Relaxed structures: Mg4GeSiO8

One point defect at a time was put into Mg4GeSiO8: O vacancy (site 4 of 4); Mg vacancy (site 1 of 2); Mg vacancy (site 2 of 2). The perfect cell has 28 atoms. Its lattice was held, and the atoms relaxed.

A neutral O vacancy (site 4 of 4) in Mg4GeSiO8 (P3m1), 28-atom cell, relaxed in PBE (VASP):
27
Lattice="6.0372 0 0 -3.0186 5.2284 0 0 0 9.8124" pbc="T T T"
Si 3.021 1.741 0.353
O 4.359 0.969 1.037
O 1.756 0.962 1.116
O 3.063 3.226 1.116
O 0.02 3.474 1.448
Mg 3.199 0.005 2.421
Mg 4.614 2.456 2.421
Mg 1.552 2.59 2.55
O 3.066 1.715 3.621
O 0.012 1.867 3.76
O 1.408 4.285 3.76
Ge -0.229 3.618 4.532
Mg 5.81 0.131 4.965
Si 2.989 1.76 5.264
O 1.694 0.984 5.974
O 4.285 1.012 6.025
O 3.014 3.269 5.974
O 0.01 3.48 6.319
Mg 1.504 2.617 7.343
Mg 3 0.004 7.36
Mg 4.515 2.628 7.36
O 3.006 1.75 8.525
O 0.005 1.886 8.67
O -1.379 4.282 8.676
O 1.388 4.281 8.67
Ge 0.009 3.48 9.505
Mg -2.995 5.215 9.757

A neutral Mg vacancy (site 1 of 2) in Mg4GeSiO8 (P3m1), 28-atom cell, spin-polarized, relaxed in PBE (VASP):
27
Lattice="6.0372 0 0 -3.0186 5.2284 0 0 0 9.8124" pbc="T T T"
Si 3.019 1.716 0.314
O 1.659 1.016 0.95
O 4.378 1.016 0.95
O 3.019 3.203 1.058
O 0 3.316 1.439
Mg 1.53 2.531 2.474
Mg 4.507 2.531 2.474
O 3.019 1.862 3.657
O 0 1.924 3.789
O -1.491 4.226 3.859
O 1.491 4.226 3.859
Ge 0 3.55 4.577
Mg 0 0.095 4.924
Si 3.019 1.789 5.274
O 1.716 1.018 5.992
O 4.321 1.018 5.992
O 3.019 3.279 6.047
O 0 3.517 6.33
Mg 3.019 0.025 7.377
Mg 1.516 2.623 7.373
Mg 4.521 2.623 7.373
O 3.019 1.748 8.487
O 0 1.889 8.623
O -1.373 4.273 8.677
O 1.373 4.273 8.677
Ge 0 3.464 9.535
Mg 3.019 5.2 9.732

A neutral Mg vacancy (site 2 of 2) in Mg4GeSiO8 (P3m1), 28-atom cell, spin-polarized, relaxed in PBE (VASP):
27
Lattice="6.0372 0 0 -3.0186 5.2284 0 0 0 9.8124" pbc="T T T"
Si 3.019 1.743 0.313
O 1.765 1.019 1.122
O 4.273 1.019 1.122
O 3.019 3.191 1.122
O 0 3.486 1.473
Mg 3.019 0.021 2.484
Mg 1.527 2.604 2.484
Mg 4.51 2.604 2.484
O 3.019 1.743 3.628
O 0 1.888 3.763
O -1.383 4.284 3.763
O 1.383 4.284 3.763
Ge 0 3.486 4.593
Mg 0 0 4.857
Si 3.019 1.743 5.263
O 1.715 0.99 5.986
O 4.322 0.99 5.986
O 3.019 3.248 5.986
O 0 3.486 6.331
Mg 3.019 0.025 7.353
Mg 1.531 2.602 7.353
Mg 4.506 2.602 7.353
O 3.019 1.743 8.499
O 0 1.965 8.622
O -1.317 4.246 8.622
O 1.317 4.246 8.622
Ge 0 3.486 9.562
